Relaxed structures from a DFT study of interstitial Mo in Dy2O3 (Ia-3)

They can include metastable forms and reference structures, such as a clean host or a free molecule. Learned potentials proposed many of the starting structures, and made any amorphous part.

A periodic cell (Dy32MoO48, charge +4, atomic moments summing to 1.9 μB), relaxed in r2SCAN:
81
Lattice="0 0 -10.5989 0 10.5989 0 10.5989 0 0" pbc="T T T"
O 3.786 1.381 -9.573
O 6.775 3.914 -9.576
O 1.491 6.692 -9.551
O 1.009 3.848 -9.256
O 9.166 9.345 -9.313
O 6.597 1.128 -9.196
O 9.804 1.339 -9.197
O 6.317 6.79 -9.23
O 4.249 9.119 -9.241
O 3.893 4.262 -9.14
O 9.179 6.28 -9.143
O 1.282 9.63 -8.995
Dy 5.238 2.712 -8.312
Dy 10.574 7.672 -8.303
Dy 2.338 5.293 -7.958
Dy 7.542 5.292 -7.957
Dy 3.144 10.591 -7.957
Dy 7.822 10.589 -7.959
Mo 10.513 10.591 -7.959
Dy 10.572 2.913 -7.612
Dy 5.237 7.87 -7.603
O 1.281 0.954 -6.922
O 9.178 4.306 -6.77
O 3.893 6.322 -6.773
O 4.248 1.465 -6.673
O 6.317 3.793 -6.683
O 1.01 6.737 -6.659
O 9.804 9.245 -6.719
O 6.597 9.454 -6.721
O 9.165 1.239 -6.606
O 1.491 3.894 -6.366
O 6.776 6.67 -6.339
O 3.787 9.204 -6.34
Dy 2.701 2.348 -5.282
Dy 7.895 2.995 -5.309
Dy 5.288 5.305 -5.294
Dy 2.624 7.606 -5.29
Dy 10.593 5.285 -5.239
Dy 7.896 8.241 -5.244
Dy 5.235 10.552 -5.228
Dy 10.534 0.066 -4.998
O 6.813 1.33 -4.318
O 3.798 3.92 -4.269
O 9.096 6.659 -4.256
O 1.455 9.267 -4.247
O 1.092 1.554 -3.93
O 9.526 3.76 -3.949
O 4.239 6.797 -3.928
O 6.355 9.056 -3.913
O 3.939 1.059 -3.79
O 6.684 4.233 -3.841
O 1.367 6.333 -3.8
O 9.192 9.52 -3.759
Dy 5.299 2.674 -3.001
Dy 0.005 7.886 -2.992
Dy 2.994 5.293 -2.657
Dy 8.261 5.292 -2.658
Dy 2.369 10.592 -2.659
Dy 7.546 10.591 -2.657
Dy 0.003 2.699 -2.323
Dy 5.298 7.912 -2.314
O 9.191 1.066 -1.557
O 1.366 4.251 -1.516
O 6.684 6.351 -1.476
O 3.939 9.528 -1.526
O 6.354 1.528 -1.402
O 4.24 3.788 -1.388
O 9.525 6.825 -1.367
O 1.093 9.033 -1.386
O 1.456 1.319 -1.07
O 9.095 3.926 -1.058
O 3.798 6.666 -1.046
O 6.813 9.254 -0.994
Dy 10.534 10.52 -0.319
Dy 5.233 0.032 -0.088
Dy 7.895 2.343 -0.072
Dy 10.593 5.301 -0.076
Dy 2.623 2.979 -0.026
Dy 5.288 5.28 -0.022
Dy 7.894 7.588 -0.007
Dy 2.702 8.239 -0.035

A periodic cell (Dy32MoO48, charge +2, atomic moments summing to 1.8 μB), relaxed in r2SCAN:
81
Lattice="0 0 -10.5989 0 10.5989 0 10.5989 0 0" pbc="T T T"
O 3.816 1.382 -9.572
O 6.775 3.919 -9.603
O 1.539 6.656 -9.549
O 9.021 9.177 -9.43
O 4.225 9.099 -9.253
O 9.55 1.507 -9.235
O 1.063 3.794 -9.226
O 6.508 6.901 -9.215
O 6.656 1.068 -9.102
O 3.944 4.28 -9.128
O 1.384 9.591 -9.137
O 9.211 6.488 -9.042
Dy 5.277 2.657 -8.305
Dy 0.189 7.949 -8.282
Dy 2.992 0.03 -7.973
Dy 7.651 5.139 -7.975
Mo 7.958 7.943 -7.956
Dy 8.267 0.148 -7.937
Dy 2.328 5.257 -7.94
Dy 0.042 2.63 -7.607
Dy 5.13 7.938 -7.63
O 6.706 9.4 -6.87
O 1.375 1.007 -6.784
O 9.262 4.219 -6.81
O 3.934 6.296 -6.775
O 4.256 1.493 -6.686
O 6.369 3.781 -6.677
O 1.093 6.787 -6.659
O 9.409 8.984 -6.696
O 6.896 6.709 -6.481
O 3.779 9.23 -6.362
O 9.143 1.368 -6.309
O 1.503 3.905 -6.341
Dy 5.28 0.003 -5.311
Dy 2.656 2.293 -5.301
Dy 7.974 2.978 -5.285
Dy 0.017 5.285 -5.302
Dy 5.314 5.268 -5.304
Dy 2.669 7.589 -5.269
Dy 0.013 10.59 -5.28
Dy 7.932 8.265 -5.085
O 6.786 1.368 -4.294
O 3.835 3.924 -4.28
O 1.504 9.211 -4.258
O 9.107 6.641 -4.22
O 1.033 1.465 -3.935
O 9.576 3.792 -3.926
O 4.296 6.776 -3.937
O 6.303 9.138 -3.912
O 3.935 1.023 -3.829
O 6.691 4.243 -3.814
O 1.397 6.324 -3.815
O 9.239 9.533 -3.774
Dy 5.304 2.644 -3.009
Dy 0.053 7.922 -2.994
Dy 7.601 0.049 -2.663
Dy 8.316 5.238 -2.65
Dy 3.012 5.29 -2.659
Dy 2.306 10.596 -2.655
Dy 0.014 2.643 -2.304
Dy 5.264 7.963 -2.318
O 9.226 1.044 -1.499
O 1.383 4.265 -1.484
O 6.678 6.353 -1.538
O 3.92 9.562 -1.498
O 6.341 1.495 -1.387
O 4.286 3.823 -1.378
O 9.613 6.747 -1.4
O 1.022 9.11 -1.375
O 3.813 6.674 -1.055
O 6.81 9.245 -1.093
O 1.484 1.363 -1.033
O 9.131 3.919 -1.019
Dy 7.984 7.621 -0.227
Dy 0.003 0.02 -0.009
Dy 5.302 0.002 -0.011
Dy 7.944 2.31 -0.028
Dy 2.663 2.994 -0.013
Dy 0.038 5.284 -0.002
Dy 5.305 5.297 -0.033
Dy 2.649 8.296 -0.043

A periodic cell (Dy32MoO48), relaxed in r2SCAN:
81
Lattice="0 0 -10.5989 0 10.5989 0 10.5989 0 0" pbc="T T T"
Dy 0 5.313 -10.584
Dy 5.309 10.588 -10.589
Dy 10.589 10.597 -10.586
O 3.804 1.383 -9.561
O 6.777 3.909 -9.587
O 1.524 6.658 -9.55
O 9.122 9.205 -9.475
O 9.548 1.521 -9.239
O 1.046 3.799 -9.22
O 6.421 6.774 -9.205
O 4.213 9.111 -9.25
O 6.648 1.085 -9.111
O 3.927 4.269 -9.111
O 9.203 6.424 -9.119
O 1.389 9.588 -9.12
Dy 5.279 2.661 -8.299
Dy 0.097 7.935 -8.257
Dy 2.984 0.022 -7.961
Dy 8.257 0.092 -7.961
Mo 7.944 7.954 -7.953
Dy 7.641 5.201 -7.935
Dy 2.314 5.276 -7.936
Dy 0.02 2.636 -7.598
Dy 5.203 7.961 -7.64
O 1.372 1.028 -6.785
O 9.251 4.21 -6.786
O 3.911 6.309 -6.777
O 6.692 9.474 -6.775
O 4.254 1.498 -6.676
O 6.348 3.775 -6.657
O 9.474 9.119 -6.693
O 1.088 6.785 -6.646
O 6.778 6.693 -6.425
O 9.12 1.387 -6.312
O 1.495 3.914 -6.336
O 3.776 9.238 -6.348
Dy 2.651 2.297 -5.295
Dy 7.962 2.984 -5.275
Dy 5.313 5.301 -5.312
Dy 10.586 5.31 -5.309
Dy 2.662 7.598 -5.278
Dy 5.298 10.584 -5.308
Dy 10.585 10.584 -5.301
Dy 7.963 8.255 -5.202
O 6.785 1.371 -4.271
O 3.812 3.925 -4.264
O 1.498 9.219 -4.254
O 9.111 6.646 -4.209
O 1.035 1.485 -3.926
O 9.562 3.802 -3.914
O 4.27 6.785 -3.927
O 6.311 9.119 -3.91
O 3.925 1.035 -3.81
O 6.677 4.253 -3.8
O 1.384 6.335 -3.804
O 9.239 9.55 -3.776
Dy 5.296 2.65 -3.001
Dy 0.021 7.935 -2.984
Dy 2.297 0.001 -2.651
Dy 7.598 0.02 -2.662
Dy 3.001 5.295 -2.648
Dy 8.299 5.277 -2.636
Dy 0.003 2.647 -2.297
Dy 5.276 7.961 -2.315
O 9.221 1.044 -1.498
O 1.372 4.263 -1.487
O 6.658 6.348 -1.521
O 3.915 9.561 -1.495
O 6.335 1.494 -1.383
O 4.263 3.811 -1.373
O 9.585 6.777 -1.387
O 1.028 9.11 -1.372
O 6.785 9.249 -1.087
O 1.488 1.373 -1.035
O 9.113 3.927 -1.027
O 3.801 6.676 -1.044
Dy 7.935 7.64 -0.093
Dy 7.935 2.314 -0.024
Dy 2.648 3 -0.003
Dy 5.311 5.308 0.001
Dy 2.637 8.299 -0.02

A periodic cell (Dy32MoO48, charge +6), relaxed in r2SCAN:
81
Lattice="0 0 -10.5989 0 10.5989 0 10.5989 0 0" pbc="T T T"
O 3.809 1.39 -9.573
O 6.778 3.967 -9.639
O 1.509 6.66 -9.517
O 4.156 9.1 -9.292
O 8.705 9.137 -9.269
O 9.519 1.496 -9.242
O 1.07 3.776 -9.224
O 3.942 4.308 -9.153
O 6.624 1.146 -9.108
O 6.643 7.205 -9.145
O 1.335 9.633 -9.136
O 9.15 6.63 -8.71
Dy 5.221 2.684 -8.308
Dy 0.384 7.955 -8.207
Dy 2.978 0.07 -7.981
Dy 7.71 4.923 -7.964
Mo 7.961 7.941 -7.952
Dy 8.208 0.366 -7.95
Dy 2.339 5.222 -7.93
Dy 4.935 7.942 -7.713
Dy 0.089 2.607 -7.604
O 6.768 9.256 -7.208
O 1.375 0.987 -6.759
O 9.292 4.146 -6.805
O 3.984 6.263 -6.777
O 9.278 8.686 -6.764
O 4.249 1.514 -6.685
O 6.396 3.796 -6.673
O 1.159 6.793 -6.623
O 7.227 6.751 -6.638
O 3.81 9.231 -6.394
O 9.136 1.322 -6.272
O 1.506 3.9 -6.34
Dy 5.206 0.055 -5.254
Dy 2.648 2.307 -5.295
Dy 0.041 5.261 -5.272
Dy 0.067 0.046 -5.204
Dy 7.986 2.967 -5.234
Dy 5.258 5.188 -5.246
Dy 2.696 7.598 -5.224
Dy 7.955 8.196 -4.935
O 6.763 1.363 -4.317
O 3.829 3.914 -4.275
O 9.112 6.614 -4.153
O 1.525 9.215 -4.245
O 6.275 9.12 -3.979
O 1.039 1.475 -3.926
O 9.575 3.798 -3.911
O 4.319 6.748 -3.941
O 3.929 1.028 -3.825
O 6.692 4.238 -3.788
O 1.405 6.33 -3.81
O 9.245 9.508 -3.806
Dy 5.301 2.638 -2.995
Dy 0.082 7.918 -2.974
Dy 7.607 0.078 -2.696
Dy 2.998 5.285 -2.666
Dy 2.32 0.008 -2.646
Dy 8.313 5.213 -2.616
Dy 0.019 2.657 -2.317
Dy 5.235 7.971 -2.335
O 9.225 1.057 -1.527
O 1.391 4.264 -1.488
O 6.675 6.384 -1.506
O 3.912 9.56 -1.504
O 6.342 1.492 -1.402
O 4.279 3.817 -1.388
O 0.998 9.144 -1.373
O 9.643 6.768 -1.331
O 6.805 9.278 -1.158
O 3.791 6.677 -1.067
O 1.487 1.377 -1.037
O 9.157 3.93 -0.993
Dy 7.967 7.698 -0.377
Dy 0.055 0.1 -0.066
Dy 7.932 2.326 -0.08
Dy 0.117 5.237 -0.057
Dy 5.25 5.246 -0.111
Dy 2.617 8.296 -0.091
Dy 5.274 0.031 -0.041
Dy 2.669 2.985 -0.018

A periodic cell (Dy32MoO48, charge +1, atomic moments summing to 0.8 μB), relaxed in r2SCAN:
81
Lattice="0 0 -10.5989 0 10.5989 0 10.5989 0 0" pbc="T T T"
Dy 0.023 5.297 -10.592
O 3.812 1.38 -9.572
O 6.774 3.907 -9.602
O 1.537 6.659 -9.554
O 9.07 9.205 -9.451
O 4.236 9.098 -9.255
O 9.556 1.521 -9.24
O 1.06 3.797 -9.225
O 6.462 6.831 -9.217
O 6.66 1.065 -9.113
O 3.938 4.272 -9.121
O 9.22 6.448 -9.068
O 1.396 9.591 -9.141
Dy 5.28 2.651 -8.309
Dy 0.149 7.958 -8.277
Dy 2.997 0.02 -7.97
Dy 7.638 5.156 -7.971
Mo 7.958 7.943 -7.955
Dy 8.279 0.133 -7.94
Dy 2.322 5.267 -7.942
Dy 0.039 2.637 -7.603
Dy 5.17 7.928 -7.635
O 1.38 1.015 -6.791
O 9.258 4.222 -6.8
O 3.922 6.296 -6.771
O 6.697 9.439 -6.842
O 4.26 1.49 -6.688
O 6.362 3.767 -6.672
O 1.083 6.787 -6.657
O 9.455 9.055 -6.694
O 6.845 6.682 -6.46
O 3.78 9.226 -6.358
O 9.143 1.381 -6.309
O 1.507 3.907 -6.341
Dy 2.66 2.289 -5.301
Dy 7.973 2.982 -5.281
Dy 0.016 5.288 -5.3
Dy 5.322 5.28 -5.31
Dy 2.666 7.589 -5.276
Dy 0.006 10.58 -5.293
Dy 5.294 10.588 -5.319
Dy 7.944 8.264 -5.167
O 6.792 1.365 -4.287
O 3.83 3.921 -4.278
O 1.505 9.211 -4.258
O 9.115 6.644 -4.232
O 1.038 1.473 -3.934
O 9.575 3.796 -3.92
O 4.288 6.777 -3.935
O 6.312 9.127 -3.919
O 3.937 1.023 -3.826
O 6.691 4.245 -3.81
O 1.396 6.327 -3.808
O 9.242 9.541 -3.779
Dy 5.303 2.644 -3.012
Dy 0.035 7.929 -2.993
Dy 2.304 -0.001 -2.657
Dy 7.604 0.024 -2.664
Dy 3.014 5.287 -2.656
Dy 8.312 5.263 -2.648
Dy 0.015 2.643 -2.302
Dy 5.283 7.956 -2.32
O 9.226 1.043 -1.503
O 1.381 4.264 -1.487
O 6.675 6.345 -1.534
O 3.922 9.559 -1.505
O 6.342 1.492 -1.393
O 4.281 3.814 -1.379
O 9.605 6.758 -1.393
O 1.03 9.108 -1.377
O 3.813 6.674 -1.055
O 6.802 9.242 -1.081
O 1.488 1.365 -1.035
O 9.124 3.922 -1.026
Dy 7.973 7.623 -0.145
Dy 5.303 -0.001 -0.013
Dy 10.594 0.007 -0.003
Dy 7.944 2.306 -0.032
Dy 2.659 2.998 -0.013
Dy 5.312 5.306 -0.02
Dy 2.652 8.296 -0.037

A periodic cell (Dy32MoO48, charge +3, atomic moments summing to 2.8 μB), relaxed in r2SCAN:
81
Lattice="0 0 -10.5989 0 10.5989 0 10.5989 0 0" pbc="T T T"
O 3.813 1.379 -9.574
O 6.77 3.92 -9.613
O 1.529 6.663 -9.543
O 8.959 9.18 -9.379
O 4.219 9.089 -9.26
O 9.545 1.516 -9.237
O 1.065 3.792 -9.224
O 6.536 6.942 -9.192
O 6.656 1.086 -9.102
O 3.94 4.287 -9.13
O 1.382 9.602 -9.146
O 9.194 6.519 -8.958
Dy 5.257 2.655 -8.311
Dy 0.243 7.962 -8.268
Dy 2.992 0.034 -7.975
Dy 7.646 5.059 -7.975
Mo 7.959 7.943 -7.956
Dy 8.271 0.229 -7.937
Dy 2.326 5.254 -7.937
Dy 0.061 2.632 -7.601
Dy 5.075 7.925 -7.644
O 6.724 9.367 -6.954
O 1.378 1.001 -6.782
O 9.262 4.201 -6.81
O 3.936 6.284 -6.766
O 4.254 1.494 -6.688
O 6.372 3.771 -6.675
O 1.099 6.797 -6.652
O 9.38 8.944 -6.72
O 6.957 6.706 -6.533
O 3.788 9.223 -6.369
O 9.148 1.369 -6.298
O 1.505 3.908 -6.339
Dy 5.266 0.011 -5.302
Dy 2.654 2.294 -5.299
Dy 7.979 2.977 -5.263
Dy 0.019 5.284 -5.297
Dy 5.306 5.251 -5.287
Dy 2.67 7.589 -5.257
Dy 0.028 10.597 -5.264
Dy 7.941 8.254 -5.071
O 6.782 1.362 -4.3
O 3.838 3.921 -4.283
O 1.508 9.21 -4.252
O 9.106 6.639 -4.214
O 1.033 1.464 -3.934
O 9.577 3.799 -3.92
O 4.301 6.768 -3.938
O 6.3 9.132 -3.933
O 3.937 1.018 -3.835
O 6.691 4.24 -3.806
O 1.395 6.326 -3.811
O 9.239 9.53 -3.786
Dy 5.303 2.64 -3.006
Dy 0.049 7.924 -2.988
Dy 2.31 0 -2.653
Dy 7.604 0.045 -2.669
Dy 3.009 5.287 -2.661
Dy 8.313 5.243 -2.644
Dy 0.016 2.647 -2.308
Dy 5.269 7.961 -2.324
O 9.226 1.048 -1.506
O 1.381 4.269 -1.479
O 6.678 6.356 -1.527
O 3.923 9.56 -1.501
O 6.34 1.489 -1.393
O 4.285 3.823 -1.379
O 9.616 6.753 -1.379
O 1.017 9.117 -1.374
O 3.81 6.675 -1.061
O 6.811 9.247 -1.099
O 1.48 1.366 -1.03
O 9.135 3.925 -1.013
Dy 7.976 7.632 -0.241
Dy 2.648 8.296 -0.056
Dy 0.012 0.036 -0.025
Dy 5.3 0.003 -0.016
Dy 7.938 2.311 -0.05
Dy 2.665 2.993 -0.014
Dy 0.054 5.275 -0.011
Dy 5.29 5.288 -0.049

A periodic cell (Dy32MoO48, charge +5, atomic moments summing to 0.9 μB), relaxed in r2SCAN:
81
Lattice="0 0 -10.5989 0 10.5989 0 10.5989 0 0" pbc="T T T"
O 3.816 1.39 -9.572
O 6.788 3.988 -9.617
O 1.532 6.648 -9.541
O 4.184 9.098 -9.264
O 8.849 9.159 -9.31
O 9.522 1.514 -9.246
O 1.069 3.777 -9.222
O 6.629 7.302 -9.158
O 6.633 1.142 -9.113
O 3.946 4.304 -9.149
O 1.356 9.621 -9.143
O 9.165 6.586 -8.858
Dy 5.239 2.689 -8.305
Dy 0.337 7.934 -8.27
Dy 2.981 0.061 -7.981
Dy 8.207 0.307 -7.974
Mo 7.959 7.946 -7.956
Dy 7.712 4.985 -7.938
Dy 2.338 5.231 -7.93
Dy 0.079 2.603 -7.607
Dy 4.982 7.956 -7.642
O 6.752 9.306 -7.054
O 1.373 0.987 -6.763
O 9.285 4.151 -6.799
O 3.963 6.27 -6.769
O 9.289 8.591 -6.755
O 4.25 1.515 -6.69
O 6.396 3.778 -6.665
O 7.069 6.732 -6.602
O 1.136 6.793 -6.649
O 3.787 9.242 -6.371
O 9.129 1.305 -6.294
O 1.503 3.902 -6.34
Dy 5.23 0.043 -5.274
Dy 2.654 2.306 -5.3
Dy 5.281 5.215 -5.266
Dy 0.031 5.272 -5.288
Dy 0.061 0.044 -5.206
Dy 7.984 2.956 -5.241
Dy 2.679 7.59 -5.236
Dy 7.893 8.195 -4.968
O 6.765 1.365 -4.308
O 3.833 3.923 -4.28
O 9.094 6.616 -4.182
O 1.516 9.215 -4.248
O 1.039 1.471 -3.924
O 9.579 3.793 -3.918
O 4.318 6.761 -3.938
O 6.261 9.141 -3.936
O 3.929 1.027 -3.83
O 6.691 4.238 -3.795
O 1.397 6.329 -3.819
O 9.224 9.51 -3.825
Dy 5.301 2.637 -3.003
Dy 0.065 7.923 -2.996
Dy 7.603 0.074 -2.685
Dy 2.996 5.292 -2.669
Dy 2.321 -0.001 -2.644
Dy 8.314 5.218 -2.628
Dy 0.017 2.655 -2.31
Dy 5.251 7.968 -2.316
O 9.225 1.054 -1.517
O 1.389 4.264 -1.483
O 6.692 6.381 -1.488
O 3.921 9.562 -1.493
O 6.338 1.499 -1.395
O 4.279 3.821 -1.389
O 9.656 6.749 -1.376
O 0.999 9.129 -1.373
O 3.801 6.675 -1.065
O 6.823 9.275 -1.132
O 1.485 1.37 -1.033
O 9.152 3.928 -1.005
Dy 8.024 7.696 -0.346
Dy 7.933 2.337 -0.072
Dy 5.256 5.248 -0.107
Dy 2.639 8.3 -0.076
Dy 5.288 0.021 -0.025
Dy 0.038 0.077 -0.046
Dy 2.664 2.985 -0.013
Dy 0.089 5.249 -0.04

A periodic cell (Dy32MoO48, charge +6), relaxed in r2SCAN:
81
Lattice="0 0 -10.5989 0 10.5989 0 10.5989 0 0" pbc="T T T"
Dy 7.903 7.556 -10.574
O 3.221 1.364 -9.466
O 6.782 3.936 -9.541
O 1.498 6.69 -9.512
O 9.058 9.154 -9.49
Mo 1.261 1.258 -9.345
O 9.936 1.315 -9.32
O 1.287 9.932 -9.287
O 1.149 3.212 -9.239
O 3.904 4.234 -9.187
O 6.344 6.813 -9.21
O 4.224 9.144 -9.184
O 6.69 1.093 -9.105
O 9.26 6.283 -9.087
Dy 5.329 2.706 -8.232
Dy 10.541 7.858 -8.238
Dy 2.371 5.329 -7.898
Dy 7.567 5.33 -7.935
Dy 8.273 10.552 -7.896
Dy 3.191 10.39 -7.717
Dy 5.356 7.908 -7.571
O 1.373 1.149 -7.391
Dy 10.391 2.886 -7.416
O 3.928 6.31 -6.806
O 6.703 9.558 -6.793
O 4.235 1.418 -6.7
O 6.31 3.798 -6.675
O 9.128 4.405 -6.68
O 1.063 6.782 -6.668
O 9.581 9.122 -6.638
O 9.146 1.421 -6.379
O 1.418 3.905 -6.371
O 6.792 6.688 -6.329
O 3.923 9.127 -6.198
Dy 2.706 2.372 -5.277
Dy 5.325 5.327 -5.279
Dy 2.668 7.567 -5.274
Dy 7.95 8.265 -5.278
Dy 5.366 10.593 -5.252
Dy 7.908 3.033 -5.247
Dy 10.594 5.352 -5.237
Dy 10.512 10.583 -5.207
O 6.812 1.393 -4.262
O 3.798 3.929 -4.294
O 1.516 9.26 -4.321
O 9.113 6.69 -4.217
O 1.091 1.501 -3.914
O 9.557 3.812 -3.901
O 4.275 6.794 -3.916
O 6.386 9.112 -3.914
O 3.935 1.064 -3.822
O 6.687 4.277 -3.813
O 1.393 6.342 -3.792
O 9.265 9.603 -3.742
Dy 5.331 2.67 -3.039
Dy 0.03 7.904 -3.049
Dy 7.553 0.031 -2.699
Dy 8.264 5.326 -2.654
Dy 3.034 5.358 -2.696
Dy 2.365 10.543 -2.746
Dy 10.55 2.709 -2.331
Dy 5.324 7.952 -2.338
O 9.154 1.113 -1.546
O 4.41 3.927 -1.479
O 1.421 4.225 -1.459
O 6.69 6.388 -1.492
O 3.962 9.582 -1.483
O 1.111 9.059 -1.449
O 6.281 1.518 -1.346
O 9.602 6.86 -1.339
O 9.121 3.966 -1.022
O 3.812 6.704 -1.044
O 6.858 9.267 -1
O 1.318 1.286 -0.672
Dy 10.165 10.168 -0.434
Dy 2.893 3.193 -0.218
Dy 7.856 2.366 -0.064
Dy 10.582 5.396 -0.091
Dy 2.706 8.273 -0.052
Dy 5.354 5.369 -0.009
Dy 5.39 10.516 -0.021

A periodic cell (Dy32MoO48, charge +4, atomic moments summing to 1.8 μB), relaxed in r2SCAN:
81
Lattice="0 0 -10.5989 0 10.5989 0 10.5989 0 0" pbc="T T T"
O 3.831 1.375 -9.617
O 6.793 3.937 -9.565
O 9.062 9.27 -9.53
O 1.801 6.755 -9.324
O 9.532 1.539 -9.21
O 1.077 3.816 -9.222
O 6.409 6.822 -9.25
O 4.018 8.834 -9.167
O 6.658 1.026 -9.136
O 3.964 4.209 -9.088
O 9.258 6.314 -9.126
O 1.403 9.383 -8.934
Dy 5.358 2.647 -8.299
Dy 10.321 7.991 -8.248
Dy 2.908 0.301 -7.973
Dy 7.625 5.271 -7.968
Dy 8.259 0.08 -7.924
Dy 2.384 5.05 -7.922
Mo 2.642 7.977 -7.947
Dy 10.531 2.705 -7.594
Dy 5.56 7.96 -7.642
O 3.875 6.569 -6.965
O 1.326 1.147 -6.804
O 9.227 4.324 -6.756
O 6.627 9.634 -6.766
O 4.212 1.537 -6.672
O 6.354 3.813 -6.68
O 1.267 7.144 -6.723
O 9.472 9.13 -6.643
O 3.493 9.198 -6.568
O 6.822 6.681 -6.363
O 9.095 1.414 -6.328
O 1.46 3.982 -6.277
Dy 10.579 0.04 -5.285
Dy 5.31 0.098 -5.263
Dy 7.949 3.019 -5.288
Dy 5.356 5.293 -5.279
Dy 2.621 2.351 -5.247
Dy 10.556 5.302 -5.221
Dy 7.919 8.329 -5.239
Dy 2.683 7.673 -5.008
O 6.761 1.397 -4.273
O 3.826 3.956 -4.292
O 9.085 6.708 -4.239
O 1.501 9.284 -4.191
O 1.022 1.523 -3.914
O 9.568 3.857 -3.918
O 4.327 6.775 -3.92
O 6.288 9.158 -3.933
O 3.91 1.087 -3.795
O 6.671 4.295 -3.821
O 1.366 6.391 -3.784
O 9.205 9.592 -3.81
Dy 5.298 2.685 -2.99
Dy 10.544 7.999 -2.984
Dy 7.602 0.029 -2.654
Dy 3.003 5.264 -2.658
Dy 2.287 0.091 -2.636
Dy 8.285 5.323 -2.638
Dy 10.588 2.665 -2.301
Dy 5.345 7.952 -2.312
O 9.217 1.055 -1.472
O 1.378 4.265 -1.501
O 6.683 6.357 -1.484
O 3.923 9.558 -1.513
O 6.319 1.494 -1.375
O 4.266 3.83 -1.38
O 9.599 6.793 -1.361
O 0.963 9.179 -1.374
O 3.789 6.669 -1.101
O 6.802 9.24 -1.056
O 1.463 1.396 -1
O 9.124 3.953 -1.02
Dy 2.607 8.283 -0.285
Dy 5.329 0.047 -0.071
Dy 7.966 7.622 -0.054
Dy 10.534 0.059 -0.007
Dy 7.938 2.328 -0.005
Dy 2.668 3.002 -0.048
Dy 5.31 5.312 -0.01
Dy 10.576 5.252 -0.031
